Relaxed structures: Nb3FeCu

In Nb3FeCu, a fraction x of the Cu atoms was replaced by Ni. Every composition used one cell of 10 atoms with 2 of these sites, and the atoms and the lattice relaxed.

Nb6Fe2CuNi (Fmm2), relaxed in PBEsol (Quantum ESPRESSO):
{"group": "Fmm2", "cell": {"a": 8.436, "b": 14.113, "c": 5.158}, "sites": [["Cu", "4a", 0, 0, 0.1952], ["Fe", "8b", 0.25, 0.25, 0.252], ["Nb", "8c", 0, 0.1892, 0.0059], ["Nb", "16e", 0.1712, 0.1088, 0.5057], ["Ni", "4a", 0, 0, 0.7662]]}

Nb3FeNi (Fmmm), relaxed in PBEsol (Quantum ESPRESSO):
{"group": "Fmmm", "cell": {"a": 5.15, "b": 8.476, "c": 13.927}, "sites": [["Fe", "8f", 0.25, 0.25, 0.25], ["Nb", "8i", 0, 0, 0.1883], ["Nb", "16m", 0, 0.1692, 0.392], ["Ni", "8g", 0.2128, 0, 0]]}
